Relaxed structures from a DFT study of interstitial As in Si2CN4 (Aea2)

They can include metastable forms and reference structures, such as a clean host or a free molecule. Learned potentials proposed many of the starting structures, and made any amorphous part.

A periodic cell (AsC12N48Si24, net moment 1 μB), relaxed in HSE06:
85
Lattice="10.9346 0 0 5.4673 -6.963 -7.2743 5.4673 6.963 -7.2743" pbc="T T T"
C 10.931 0.028 -14.333
C 16.367 0.022 -14.328
N 13.8 -1.203 -11.96
N 19.332 -1.155 -11.862
C 13.672 -0.015 -11.912
C 19.136 0.026 -11.887
N 18.928 1.209 -11.865
N 13.566 1.178 -11.825
N 10.867 -1.13 -10.049
Si 10.419 -2.75 -9.766
Si 7.695 -4.087 -9.686
Si 13.125 -4.108 -9.676
Si 15.868 -2.783 -9.689
Si 11.466 2.778 -9.673
Si 16.909 2.86 -9.705
Si 8.73 4.175 -9.687
Si 14.175 4.176 -9.688
N 16.235 -1.149 -9.457
C 16.383 0.041 -9.49
N 16.528 1.231 -9.476
C 10.913 -0.176 -9.239
N 11.155 1.14 -9.213
N 11.618 -3.7 -8.936
N 17.103 -3.736 -8.938
N 8.902 -3.086 -8.943
N 14.358 -3.147 -8.929
N 7.488 3.224 -8.947
N 12.97 3.199 -8.93
N 10.239 3.762 -8.938
N 15.695 3.821 -8.946
As 10.768 0.438 -7.451
Si 5.993 -4.13 -7.271
Si 11.445 -4.105 -7.276
Si 8.703 -2.801 -7.257
Si 14.206 -2.788 -7.251
Si 7.622 2.821 -7.283
Si 13.167 2.857 -7.256
Si 10.398 4.143 -7.263
Si 15.865 4.188 -7.271
N 7.768 1.142 -7.092
N 11.068 -5.751 -7.042
N 5.578 -5.744 -7.034
N 13.903 -1.137 -6.979
C 7.988 -0.032 -7.026
C 13.787 0.056 -7.008
N 13.667 1.254 -6.987
N 5.349 5.801 -7.041
N 10.724 5.794 -7.024
N 8.217 -1.208 -6.909
N 7.517 -3.821 -6.518
N 12.962 -3.739 -6.516
N 15.717 -3.167 -6.504
N 10.232 -3.125 -6.514
N 6.134 3.215 -6.515
N 11.638 3.194 -6.494
N 8.894 3.705 -6.514
N 14.343 3.868 -6.529
Si 5.981 2.78 -4.857
Si 7.673 -4.178 -4.836
Si 13.123 -4.119 -4.842
Si 4.947 -2.851 -4.821
Si 10.372 -2.78 -4.833
Si 11.463 2.85 -4.807
Si 8.706 4.125 -4.85
Si 14.198 4.17 -4.844
N 5.697 1.123 -4.661
N 10.709 -1.137 -4.563
C 5.529 -0.06 -4.607
N 5.378 -1.248 -4.505
C 10.924 0.041 -4.506
N 11.132 1.223 -4.438
N 6.137 -3.877 -4.086
N 11.61 -3.729 -4.1
N 3.418 -3.169 -4.084
N 8.861 -3.162 -4.088
N 7.488 3.174 -4.087
N 12.963 3.241 -4.081
N 4.72 3.648 -4.104
N 10.224 3.805 -4.088
N 8.333 -1.156 -2.166
N 2.933 -1.141 -2.168
C 8.168 0.033 -2.167
C 2.776 0.051 -2.186
N 2.623 1.242 -2.157
N 7.998 1.22 -2.119

A periodic cell (AsC12N48Si24, charge -1), relaxed in HSE06:
85
Lattice="10.9346 0 0 5.4673 -6.963 -7.2743 5.4673 6.963 -7.2743" pbc="T T T"
C 10.867 0.007 -14.348
N 19.258 -1.217 -11.869
C 19.178 -0.021 -11.906
N 13.052 1.044 -11.943
N 19.088 1.175 -11.894
N 14.304 -1.037 -11.797
C 14.03 0.261 -11.822
As 15.949 0.069 -11.679
Si 7.658 -4.146 -9.687
Si 13.141 -4.114 -9.737
Si 10.383 -2.794 -9.713
Si 15.873 -2.756 -9.667
C 16.25 -0.007 -9.725
Si 11.436 2.84 -9.716
Si 8.684 4.136 -9.692
Si 14.188 4.115 -9.722
Si 16.901 2.683 -9.644
N 10.733 -1.16 -9.489
C 10.909 0.025 -9.507
N 11.075 1.209 -9.463
N 16.169 -1.188 -9.203
N 16.621 1.114 -9.181
N 17.085 -3.787 -8.954
N 11.634 -3.723 -8.979
N 10.199 3.753 -8.956
N 15.697 3.769 -8.963
N 8.88 -3.17 -8.943
N 14.361 -3.234 -8.931
N 7.49 3.169 -8.934
N 12.944 3.197 -8.946
N 11.1 -5.811 -7.319
Si 11.458 -4.157 -7.327
Si 5.961 -4.137 -7.287
Si 8.706 -2.824 -7.259
Si 14.168 -2.836 -7.279
Si 7.676 2.824 -7.262
Si 13.123 2.79 -7.284
Si 10.41 4.118 -7.294
Si 15.851 4.141 -7.294
C 11.003 6.923 -7.283
N 10.917 5.73 -7.194
N 5.533 -5.766 -7.093
C 13.618 -0.035 -7.065
N 13.507 1.159 -7.067
N 8.397 -1.175 -6.989
N 13.7 -1.23 -7.002
C 8.241 0.017 -7.002
N 16.179 5.78 -7.02
N 8.123 1.213 -6.944
N 7.475 -3.792 -6.525
N 12.953 -3.831 -6.527
N 10.222 -3.256 -6.525
N 15.678 -3.178 -6.514
N 11.603 3.129 -6.518
N 6.157 3.212 -6.528
N 14.341 3.754 -6.528
N 8.886 3.852 -6.524
Si 7.591 -4.223 -4.851
Si 4.889 -2.768 -4.854
Si 6.014 2.871 -4.859
Si 14.173 4.115 -4.856
Si 13.136 -4.175 -4.847
Si 10.393 -2.927 -4.838
Si 11.45 2.749 -4.836
Si 8.79 4.227 -4.838
N 10.752 -1.283 -4.575
N 5.183 -1.112 -4.632
C 10.94 -0.096 -4.619
C 5.461 0.055 -4.633
N 11.133 1.09 -4.616
N 5.739 1.222 -4.578
N 11.606 -3.906 -4.089
N 6.124 -3.69 -4.091
N 8.881 -3.314 -4.1
N 3.378 -3.155 -4.1
N 12.973 3.133 -4.103
N 7.498 3.337 -4.108
N 10.253 3.716 -4.076
N 4.755 3.779 -4.107
N 7.997 1.183 -2.353
N 8.356 -1.192 -2.287
C 8.18 -0.004 -2.334
C 2.726 0 -2.176
N 2.869 -1.19 -2.149
N 2.589 1.191 -2.149

A periodic cell (AsC12N48Si24, charge -2, net moment 1 μB), relaxed in HSE06:
85
Lattice="10.9346 0 0 5.4673 -6.963 -7.2743 5.4673 6.963 -7.2743" pbc="T T T"
C 10.891 0.004 -14.365
N 13.535 -1.234 -11.873
N 19.301 -1.189 -11.894
C 19.182 0.004 -11.9
N 13.159 1.046 -11.928
N 19.077 1.199 -11.86
C 13.932 0.004 -11.82
As 15.887 0.275 -11.7
C 16.247 0.045 -9.776
Si 13.161 -4.155 -9.717
Si 7.659 -4.128 -9.695
Si 10.407 -2.797 -9.707
Si 15.872 -2.698 -9.684
Si 16.927 2.723 -9.652
Si 11.473 2.821 -9.716
Si 8.725 4.138 -9.695
Si 14.209 4.105 -9.718
C 10.912 0.019 -9.479
N 10.693 -1.158 -9.444
N 11.096 1.2 -9.43
N 16.171 -1.132 -9.229
N 16.633 1.155 -9.198
N 11.66 -3.713 -8.971
N 17.095 -3.742 -8.965
N 10.238 3.753 -8.959
N 15.721 3.794 -8.953
N 8.906 -3.196 -8.942
N 14.371 -3.223 -8.94
N 7.52 3.187 -8.932
N 12.979 3.171 -8.937
N 11.066 -5.805 -7.372
Si 11.465 -4.161 -7.322
Si 5.989 -4.137 -7.303
Si 8.721 -2.844 -7.26
Si 14.19 -2.847 -7.282
Si 7.692 2.814 -7.264
Si 13.144 2.788 -7.269
Si 10.415 4.114 -7.287
Si 15.879 4.14 -7.281
C 10.976 6.929 -7.291
N 5.557 -5.771 -7.156
N 10.892 5.738 -7.194
N 8.395 -1.198 -7.01
N 13.726 -1.237 -6.994
C 8.231 -0.007 -7.029
C 13.636 -0.041 -7.047
N 8.1 1.185 -6.978
N 13.512 1.152 -7.03
N 16.187 5.782 -7.011
N 7.497 -3.809 -6.529
N 12.97 -3.841 -6.53
N 10.245 -3.24 -6.52
N 15.699 -3.201 -6.517
N 6.176 3.198 -6.52
N 11.628 3.151 -6.515
N 8.912 3.796 -6.522
N 14.366 3.754 -6.521
Si 4.943 -2.814 -4.854
Si 6.016 2.831 -4.851
Si 14.203 4.136 -4.854
Si 7.657 -4.285 -4.849
Si 13.15 -4.148 -4.84
Si 10.409 -2.874 -4.838
Si 11.44 2.823 -4.827
Si 8.699 4.217 -4.832
C 5.432 0.02 -4.653
N 5.267 -1.166 -4.641
N 10.709 -1.203 -4.637
C 10.911 -0.019 -4.63
N 5.58 1.209 -4.604
N 11.11 1.166 -4.578
N 11.663 -3.769 -4.065
N 6.17 -3.733 -4.091
N 8.905 -3.274 -4.102
N 3.426 -3.162 -4.101
N 7.542 3.102 -4.119
N 12.979 3.179 -4.103
N 4.784 3.793 -4.102
N 10.244 3.811 -4.096
N 8.346 -1.214 -2.263
N 2.924 -1.177 -2.181
C 2.732 0.007 -2.204
C 8.174 -0.027 -2.232
N 2.541 1.19 -2.182
N 7.99 1.156 -2.155

A periodic cell (AsC12N48Si24, charge -3), relaxed in HSE06:
85
Lattice="10.9346 0 0 5.4673 -6.963 -7.2743 5.4673 6.963 -7.2743" pbc="T T T"
C 11.163 -0.021 -14.356
C 16.439 -0.073 -14.298
C 13.585 -0.068 -12.453
C 19.135 -0.011 -11.859
N 13.489 1.104 -11.926
N 13.906 -1.168 -11.833
N 19.242 -1.206 -11.825
N 19 1.182 -11.81
Si 13.153 -4.15 -9.699
Si 10.42 -2.817 -9.678
Si 15.874 -2.789 -9.695
Si 11.474 2.821 -9.707
Si 16.945 2.874 -9.67
Si 14.192 4.121 -9.724
Si 8.748 4.312 -9.679
Si 7.692 -4.195 -9.633
C 10.987 -0.006 -9.463
C 16.375 0.05 -9.461
N 10.873 -1.2 -9.433
N 16.19 -1.134 -9.436
N 11.089 1.188 -9.425
N 16.574 1.234 -9.424
N 11.633 -3.812 -8.932
N 17.1 -3.71 -8.948
N 14.362 -3.188 -8.931
N 8.899 -3.109 -8.947
N 12.987 3.168 -8.931
N 7.529 3.252 -8.95
N 10.262 3.777 -8.94
N 15.705 3.835 -8.946
Si 5.983 -4.201 -7.29
Si 11.482 -4.201 -7.259
Si 8.734 -2.809 -7.264
Si 13.175 2.795 -7.26
Si 7.649 2.866 -7.277
Si 10.426 4.059 -7.256
Si 15.845 4.312 -7.256
Si 14.213 -2.856 -7.249
N 5.393 -5.725 -7.084
C 8.173 0.013 -7.068
C 13.654 -0.043 -7.06
N 7.843 1.165 -7.12
N 13.547 1.15 -7.075
N 15.763 5.958 -7.055
As 7.559 6.259 -7.094
N 11.16 -5.85 -7.019
N 13.751 -1.236 -6.999
N 8.501 -1.142 -6.976
N 10.798 5.703 -6.978
N 12.993 -3.828 -6.501
N 7.496 -3.728 -6.531
N 10.256 -3.235 -6.523
N 15.738 -3.132 -6.526
N 11.663 3.12 -6.499
N 6.149 3.272 -6.52
N 8.983 3.581 -6.464
N 14.373 3.73 -6.484
Si 7.683 -4.267 -4.891
Si 4.969 -2.81 -4.852
Si 6.002 2.855 -4.861
Si 13.184 -4.141 -4.81
Si 10.402 -2.868 -4.848
Si 11.482 2.795 -4.808
Si 14.189 4.126 -4.824
Si 8.739 4.193 -4.845
N 5.402 -1.176 -4.634
N 10.745 -1.22 -4.619
C 5.491 0.019 -4.649
C 10.931 -0.034 -4.613
N 5.607 1.216 -4.641
N 11.096 1.153 -4.577
N 6.181 -3.786 -4.1
N 11.652 -3.778 -4.085
N 8.903 -3.257 -4.107
N 3.456 -3.155 -4.082
N 7.513 3.183 -4.088
N 12.99 3.154 -4.065
N 4.785 3.8 -4.079
N 10.258 3.77 -4.083
N 3.068 -1.013 -2.363
N 8.254 -1.213 -2.326
C 8.168 -0.019 -2.263
N 8.05 1.174 -2.192
N 2.618 1.238 -1.999
C 2.697 0.011 -1.641

A periodic cell (AsC12N48Si24, charge +3), relaxed in DD-RSH-CAM:
85
Lattice="10.9346 0 0 5.4673 -6.963 -7.2743 5.4673 6.963 -7.2743" pbc="T T T"
C 10.964 0.022 -14.338
C 16.397 0.036 -14.345
C 13.583 -0.012 -11.879
C 19.156 -0.004 -11.904
N 13.481 1.168 -11.921
N 18.92 1.162 -11.918
N 13.662 -1.216 -11.79
N 19.397 -1.173 -11.847
Si 7.674 -4.158 -9.703
Si 10.4 -2.806 -9.688
Si 15.901 -2.785 -9.686
Si 11.469 2.806 -9.683
Si 16.949 2.811 -9.694
Si 14.22 4.068 -9.67
Si 8.749 4.151 -9.697
Si 13.154 -4.119 -9.6
N 10.764 -1.185 -9.513
C 10.938 -0.004 -9.522
C 16.406 0.014 -9.463
N 11.107 1.174 -9.49
N 16.206 -1.16 -9.431
N 16.61 1.187 -9.434
N 11.644 -3.752 -8.945
N 17.112 -3.753 -8.945
N 8.906 -3.201 -8.941
N 14.386 -3.2 -8.927
N 7.529 3.184 -8.938
N 12.98 3.172 -8.926
N 10.257 3.781 -8.944
N 15.727 3.772 -8.935
Si 6.015 -4.137 -7.281
Si 11.459 -4.119 -7.254
Si 8.744 -2.82 -7.29
Si 7.684 2.896 -7.281
Si 10.441 4.186 -7.288
Si 15.864 4.192 -7.279
Si 14.201 -2.793 -7.25
N 8.394 -1.09 -7.177
Si 13.146 2.811 -7.25
N 11.101 -5.748 -7.074
C 8.216 0.061 -7.081
N 16.225 5.81 -7.052
N 5.696 -5.768 -7.038
N 13.872 -1.166 -7.035
C 13.675 0.01 -7.038
N 13.491 1.186 -6.979
N 10.765 5.819 -7.037
N 8.027 1.25 -6.767
N 12.973 -3.758 -6.519
N 7.508 -3.702 -6.503
N 15.713 -3.199 -6.517
N 10.239 -3.142 -6.512
N 6.169 3.232 -6.517
N 11.64 3.221 -6.514
N 8.918 3.818 -6.521
N 14.379 3.776 -6.512
Si 13.13 -4.165 -4.851
Si 4.915 -2.919 -4.852
Si 11.475 2.848 -4.852
Si 5.951 2.855 -4.893
Si 8.803 4.245 -4.877
Si 14.188 4.162 -4.851
Si 7.689 -4.134 -4.848
Si 10.426 -2.797 -4.832
N 5.237 -1.157 -4.663
C 5.589 -0.06 -4.675
N 10.768 -1.144 -4.608
C 10.931 0.032 -4.635
N 6.128 1.087 -4.632
As 8.069 1.118 -4.56
N 10.971 1.236 -4.613
N 7.616 2.994 -4.165
N 11.639 -3.753 -4.084
N 6.19 -3.739 -4.078
N 3.435 -3.222 -4.088
N 8.905 -3.166 -4.077
N 12.979 3.194 -4.097
N 4.771 3.701 -4.076
N 10.252 3.82 -4.091
N 8.015 1.146 -2.43
N 2.935 -1.18 -2.222
C 2.74 -0.004 -2.233
N 2.557 1.173 -2.217
N 8.394 -1.192 -2.101
C 8.212 -0.043 -2.145

A periodic cell (AsC12N48Si24, charge +2, net moment 1 μB), relaxed in DD-RSH-CAM:
85
Lattice="10.9346 0 0 5.4673 -6.963 -7.2743 5.4673 6.963 -7.2743" pbc="T T T"
C 10.951 0.022 -14.311
C 16.4 0.006 -14.344
N 19.358 -1.184 -11.852
N 13.889 -1.09 -11.915
C 19.151 -0.01 -11.892
C 13.702 0.088 -11.917
N 18.95 1.164 -11.887
N 13.515 1.263 -11.877
Si 7.661 -4.178 -9.699
Si 13.14 -4.074 -9.667
Si 10.404 -2.83 -9.691
Si 15.885 -2.809 -9.675
Si 11.47 2.811 -9.684
Si 16.927 2.8 -9.675
Si 8.736 4.133 -9.681
Si 14.211 4.14 -9.652
N 10.743 -1.191 -9.522
C 10.946 -0.014 -9.541
C 16.392 0 -9.453
N 11.14 1.163 -9.521
N 16.214 -1.177 -9.442
N 16.579 1.177 -9.403
N 11.639 -3.763 -8.919
N 17.107 -3.766 -8.927
N 8.914 -3.257 -8.946
N 14.383 -3.209 -8.9
N 7.516 3.164 -8.93
N 12.971 3.206 -8.924
N 10.236 3.745 -8.928
N 15.719 3.783 -8.922
Si 6.008 -4.133 -7.258
Si 8.752 -2.86 -7.305
N 8.408 -1.151 -7.303
Si 13.137 2.82 -7.253
Si 7.671 2.87 -7.268
Si 10.414 4.156 -7.272
Si 15.86 4.184 -7.259
Si 11.464 -4.145 -7.245
Si 14.193 -2.8 -7.238
C 8.193 -0.007 -7.202
N 10.755 5.791 -7.064
N 5.687 -5.766 -7.007
N 11.118 -5.778 -7.047
N 13.855 -1.168 -7.024
C 13.661 0.008 -7.049
N 13.478 1.185 -7.019
N 16.21 5.811 -7.026
N 7.982 1.168 -6.877
N 12.968 -3.762 -6.496
N 7.5 -3.687 -6.491
N 10.233 -3.178 -6.497
N 15.71 -3.184 -6.499
N 6.169 3.232 -6.506
N 11.628 3.207 -6.506
N 8.904 3.777 -6.493
N 14.366 3.774 -6.505
Si 13.13 -4.168 -4.833
Si 7.688 -4.075 -4.826
Si 4.906 -2.864 -4.838
Si 10.434 -2.808 -4.823
Si 11.457 2.835 -4.842
Si 6.018 2.92 -4.847
Si 14.176 4.143 -4.84
Si 8.764 4.251 -4.841
N 5.211 -1.104 -4.653
C 5.599 -0.013 -4.673
As 8.105 0.859 -4.746
N 6.165 1.119 -4.662
N 10.866 -1.182 -4.628
C 11.001 0.001 -4.646
N 11.053 1.197 -4.624
N 11.628 -3.787 -4.068
N 6.182 -3.688 -4.066
N 3.425 -3.204 -4.078
N 8.903 -3.104 -4.064
N 12.959 3.19 -4.084
N 7.496 3.328 -4.062
N 4.738 3.683 -4.073
N 10.233 3.784 -4.074
N 8.024 1.178 -2.486
N 2.93 -1.201 -2.175
C 2.717 -0.028 -2.213
C 8.215 0.006 -2.183
N 2.512 1.144 -2.222
N 8.402 -1.148 -2.053

A periodic cell (AsC12N48Si24, charge +1), relaxed in DD-RSH-CAM:
85
Lattice="10.9346 0 0 5.4673 -6.963 -7.2743 5.4673 6.963 -7.2743" pbc="T T T"
C 16.394 0.011 -14.31
N 13.877 -1.197 -11.858
C 13.678 -0.023 -11.885
N 13.482 1.154 -11.877
N 19.292 -1.18 -11.799
C 19.123 0 -11.848
N 18.941 1.178 -11.85
Si 7.642 -4.09 -9.658
Si 15.867 -2.732 -9.666
Si 8.78 4.091 -9.652
Si 13.16 -4.132 -9.638
Si 10.425 -2.829 -9.648
Si 11.497 2.792 -9.64
Si 16.93 2.886 -9.635
Si 14.202 4.158 -9.644
N 16.155 -1.088 -9.49
C 16.366 0.085 -9.462
N 10.697 -1.184 -9.401
C 10.921 -0.012 -9.429
N 11.135 1.161 -9.411
N 16.569 1.258 -9.396
N 11.66 -3.752 -8.887
N 17.14 -3.595 -8.866
N 8.938 -3.316 -8.882
N 14.393 -3.183 -8.884
N 13.004 3.182 -8.893
N 7.509 3.26 -8.876
N 10.267 3.758 -8.895
N 15.729 3.87 -8.873
N 5.569 -5.764 -7.379
C 16.442 6.838 -7.379
Si 6 -4.056 -7.217
Si 11.488 -4.145 -7.225
Si 8.744 -2.847 -7.227
Si 14.202 -2.79 -7.215
Si 7.688 2.801 -7.219
Si 13.179 2.838 -7.222
Si 10.421 4.156 -7.229
Si 15.914 4.195 -7.177
N 8.381 -1.209 -7.069
C 8.198 -0.028 -7.086
N 8.015 1.149 -7.07
N 11.161 -5.784 -7.008
N 13.868 -1.155 -6.995
C 13.691 0.025 -7.009
N 13.512 1.202 -6.976
N 10.677 5.809 -7.036
N 5.339 5.814 -6.718
N 7.511 -3.787 -6.455
N 12.985 -3.75 -6.461
N 10.244 -3.218 -6.472
N 6.19 3.185 -6.462
N 11.678 3.26 -6.479
N 8.93 3.731 -6.465
N 14.393 3.795 -6.463
N 15.706 -3.175 -6.439
Si 7.692 -4.167 -4.783
Si 13.143 -4.145 -4.796
Si 4.963 -2.812 -4.771
Si 10.407 -2.82 -4.813
C 10.93 0.007 -4.772
N 11.153 1.177 -4.789
Si 6.016 2.814 -4.794
Si 11.485 2.838 -4.837
Si 8.745 4.129 -4.804
Si 14.226 4.166 -4.796
N 10.716 -1.159 -4.646
C 5.49 -0.003 -4.569
N 5.667 1.175 -4.552
N 5.305 -1.181 -4.529
N 12.995 3.177 -4.051
N 6.185 -3.782 -4.035
N 11.651 -3.719 -4.031
N 3.449 -3.206 -4.036
N 8.92 -3.212 -4.032
N 7.525 3.185 -4.034
N 4.787 3.759 -4.035
N 10.256 3.752 -4.038
N 8.275 -1.185 -2.201
N 3.024 -1.133 -2.198
C 2.624 -0.042 -2.181
C 8.119 -0.004 -2.175
N 2.049 1.07 -2.121
N 8.024 1.187 -2.096
As 10.997 0.67 -1.899

A periodic cell (AsC12N48Si24, net moment 1 μB), relaxed in DD-RSH-CAM:
85
Lattice="10.9346 0 0 5.4673 -6.963 -7.2743 5.4673 6.963 -7.2743" pbc="T T T"
C 10.934 0.025 -14.348
C 16.374 0.023 -14.338
N 13.831 -1.192 -11.962
N 19.344 -1.15 -11.891
C 13.664 -0.015 -11.923
C 19.132 0.021 -11.909
N 13.516 1.168 -11.852
N 18.906 1.194 -11.892
N 10.841 -1.14 -10.013
Si 7.688 -4.099 -9.672
Si 13.126 -4.114 -9.668
Si 10.416 -2.766 -9.744
Si 15.869 -2.787 -9.677
Si 11.466 2.794 -9.662
Si 16.916 2.852 -9.69
Si 8.73 4.171 -9.677
Si 14.183 4.175 -9.678
N 16.205 -1.143 -9.478
C 16.384 0.035 -9.507
N 16.561 1.213 -9.497
N 11.174 1.139 -9.258
C 10.907 -0.168 -9.243
N 11.628 -3.7 -8.916
N 17.109 -3.722 -8.915
N 14.366 -3.171 -8.914
N 8.906 -3.124 -8.92
N 7.487 3.232 -8.928
N 12.96 3.228 -8.911
N 10.232 3.755 -8.916
N 15.69 3.793 -8.926
As 10.757 0.485 -7.487
Si 5.993 -4.13 -7.255
Si 11.447 -4.108 -7.259
Si 7.625 2.821 -7.268
Si 15.868 4.183 -7.258
Si 8.703 -2.801 -7.245
Si 14.205 -2.789 -7.244
Si 13.165 2.858 -7.245
Si 10.402 4.151 -7.247
N 5.621 -5.758 -7.053
N 11.099 -5.761 -7.054
N 7.76 1.138 -7.093
N 5.313 5.809 -7.062
N 13.924 -1.129 -7.012
C 7.996 -0.027 -7.04
C 13.782 0.054 -7.036
N 13.63 1.24 -7.019
N 10.709 5.807 -7.037
N 8.254 -1.191 -6.947
N 7.504 -3.79 -6.492
N 12.954 -3.718 -6.495
N 15.704 -3.189 -6.485
N 10.222 -3.147 -6.494
N 6.147 3.233 -6.495
N 11.649 3.217 -6.473
N 8.904 3.697 -6.498
N 14.358 3.835 -6.509
Si 7.671 -4.171 -4.821
Si 13.124 -4.125 -4.83
Si 4.943 -2.838 -4.812
Si 10.38 -2.783 -4.821
Si 5.98 2.793 -4.842
Si 11.467 2.85 -4.794
Si 8.709 4.128 -4.838
Si 14.198 4.168 -4.834
N 5.705 1.132 -4.674
N 10.695 -1.13 -4.589
C 5.509 -0.04 -4.63
N 5.326 -1.218 -4.546
C 10.93 0.038 -4.535
N 11.159 1.208 -4.477
N 6.152 -3.825 -4.061
N 11.623 -3.715 -4.077
N 3.429 -3.195 -4.067
N 8.877 -3.184 -4.07
N 7.481 3.195 -4.07
N 12.96 3.252 -4.06
N 4.716 3.652 -4.086
N 10.215 3.78 -4.066
N 2.942 -1.141 -2.192
N 8.374 -1.147 -2.194
C 2.759 0.039 -2.205
C 8.18 0.03 -2.195
N 2.578 1.219 -2.18
N 7.985 1.205 -2.156

A periodic cell (AsC12N48Si24, charge -1), relaxed in DD-RSH-CAM:
85
Lattice="10.9346 0 0 5.4673 -6.963 -7.2743 5.4673 6.963 -7.2743" pbc="T T T"
C 10.887 0 -14.356
N 19.3 -1.204 -11.902
C 19.167 -0.02 -11.929
N 13.093 1.065 -11.944
N 19.023 1.164 -11.917
N 14.278 -1.051 -11.804
C 14.03 0.252 -11.83
As 15.928 0.006 -11.689
Si 7.656 -4.151 -9.68
Si 13.141 -4.12 -9.716
Si 10.386 -2.802 -9.701
Si 15.877 -2.76 -9.652
C 16.245 -0.018 -9.749
Si 11.44 2.829 -9.702
Si 8.689 4.128 -9.687
Si 14.19 4.125 -9.705
Si 16.897 2.691 -9.649
N 10.706 -1.158 -9.51
C 10.912 0.015 -9.521
N 11.108 1.188 -9.48
N 16.175 -1.188 -9.213
N 16.613 1.115 -9.245
N 11.641 -3.714 -8.956
N 17.094 -3.782 -8.934
N 8.891 -3.201 -8.929
N 14.367 -3.243 -8.917
N 7.479 3.187 -8.924
N 12.94 3.214 -8.932
N 10.193 3.727 -8.939
N 15.689 3.755 -8.943
N 11.127 -5.806 -7.296
Si 5.968 -4.144 -7.273
Si 11.457 -4.149 -7.308
Si 8.708 -2.825 -7.255
Si 14.176 -2.83 -7.271
Si 7.67 2.818 -7.26
Si 13.123 2.798 -7.273
Si 10.402 4.125 -7.287
Si 15.857 4.138 -7.281
C 10.98 6.939 -7.281
N 10.834 5.758 -7.22
N 5.585 -5.785 -7.098
C 13.626 -0.025 -7.077
N 13.469 1.158 -7.075
N 8.413 -1.172 -7.025
N 13.752 -1.209 -7.024
C 8.23 0.009 -7.036
N 8.081 1.193 -6.985
N 16.172 5.783 -7.038
N 7.472 -3.772 -6.507
N 12.946 -3.794 -6.51
N 10.216 -3.255 -6.509
N 15.673 -3.205 -6.496
N 6.165 3.219 -6.51
N 11.616 3.173 -6.504
N 14.355 3.738 -6.514
N 8.892 3.816 -6.506
Si 7.608 -4.206 -4.839
Si 13.127 -4.169 -4.84
Si 10.392 -2.893 -4.831
Si 4.9 -2.784 -4.843
Si 11.453 2.775 -4.829
Si 6.009 2.855 -4.848
Si 14.181 4.116 -4.849
Si 8.782 4.207 -4.827
C 5.46 0.038 -4.652
N 10.731 -1.239 -4.614
N 5.19 -1.124 -4.646
C 10.936 -0.063 -4.646
N 11.144 1.113 -4.639
N 5.729 1.2 -4.608
N 11.613 -3.85 -4.078
N 6.137 -3.696 -4.073
N 8.886 -3.29 -4.084
N 3.396 -3.187 -4.088
N 12.966 3.163 -4.085
N 7.496 3.31 -4.091
N 10.245 3.716 -4.057
N 4.752 3.757 -4.088
N 8.379 -1.179 -2.276
C 8.18 -0.001 -2.312
N 7.976 1.174 -2.321
N 2.903 -1.187 -2.185
C 2.726 -0.008 -2.208
N 2.553 1.171 -2.189

A periodic cell (AsC12N48Si24, charge -2, net moment 1 μB), relaxed in DD-RSH-CAM:
85
Lattice="10.9346 0 0 5.4673 -6.963 -7.2743 5.4673 6.963 -7.2743" pbc="T T T"
C 10.905 -0.003 -14.366
N 13.573 -1.221 -11.902
N 19.335 -1.181 -11.916
C 19.181 0.001 -11.921
N 13.206 1.066 -11.936
N 19.038 1.185 -11.89
C 13.954 0.015 -11.835
As 15.886 0.281 -11.707
C 16.256 0.039 -9.792
Si 7.652 -4.133 -9.687
Si 13.152 -4.147 -9.704
Si 10.399 -2.807 -9.697
Si 15.871 -2.709 -9.676
Si 11.47 2.813 -9.705
Si 8.722 4.134 -9.688
Si 14.206 4.116 -9.705
Si 16.919 2.725 -9.65
N 10.68 -1.161 -9.476
C 10.919 0.006 -9.5
N 11.129 1.177 -9.453
N 16.177 -1.14 -9.259
N 16.639 1.149 -9.228
N 11.655 -3.707 -8.949
N 17.096 -3.742 -8.943
N 8.904 -3.217 -8.925
N 14.373 -3.234 -8.925
N 7.503 3.207 -8.92
N 12.965 3.199 -8.923
N 10.223 3.723 -8.941
N 15.705 3.773 -8.935
N 11.104 -5.808 -7.334
Si 11.464 -4.156 -7.305
Si 5.988 -4.144 -7.286
Si 14.192 -2.84 -7.275
Si 7.681 2.811 -7.26
Si 13.14 2.797 -7.261
Si 10.402 4.116 -7.277
Si 15.876 4.138 -7.273
C 10.962 6.937 -7.278
Si 8.718 -2.84 -7.25
N 10.822 5.756 -7.207
N 5.604 -5.79 -7.145
C 8.223 -0.008 -7.05
C 13.643 -0.029 -7.061
N 8.415 -1.187 -7.035
N 13.779 -1.213 -7.011
N 8.065 1.173 -7.005
N 13.476 1.152 -7.049
N 16.172 5.784 -7.032
N 7.487 -3.783 -6.512
N 12.959 -3.802 -6.51
N 10.234 -3.25 -6.505
N 15.687 -3.224 -6.499
N 6.174 3.207 -6.504
N 11.634 3.183 -6.503
N 14.372 3.739 -6.505
N 8.909 3.768 -6.508
Si 7.664 -4.273 -4.84
Si 13.14 -4.148 -4.831
Si 10.401 -2.864 -4.828
Si 4.943 -2.824 -4.843
Si 6.012 2.822 -4.841
Si 11.436 2.828 -4.824
Si 14.198 4.134 -4.844
Si 8.698 4.216 -4.827
N 5.256 -1.169 -4.656
N 10.71 -1.191 -4.657
C 5.444 0.007 -4.666
C 10.918 -0.016 -4.652
N 5.622 1.184 -4.627
N 11.128 1.161 -4.613
N 11.657 -3.754 -4.057
N 6.175 -3.731 -4.075
N 8.903 -3.262 -4.084
N 3.432 -3.189 -4.087
N 7.524 3.134 -4.098
N 12.964 3.2 -4.086
N 4.767 3.758 -4.084
N 10.228 3.783 -4.078
N 8.382 -1.192 -2.256
N 2.949 -1.17 -2.207
C 2.733 0.003 -2.227
C 8.185 -0.016 -2.238
N 2.521 1.175 -2.215
N 7.981 1.157 -2.182
